Relaxed structures: Si2N2O

In Si2N2O, every N atom was replaced by P or As. Each began in the structure of Si2N2O, and the atoms and the lattice relaxed within its symmetry.

Si2P2O (Cmc21), relaxed in PBE (VASP):
{"group": "Cmc2_1", "cell": {"a": 10.088, "b": 6.364, "c": 5.905}, "sites": [["O", "4a", 0, 0.2427, 0.6896], ["P", "8b", 0.1631, 0.1748, 0.1427], ["Si", "8b", 0.153, 0.1635, 0.7588]]}
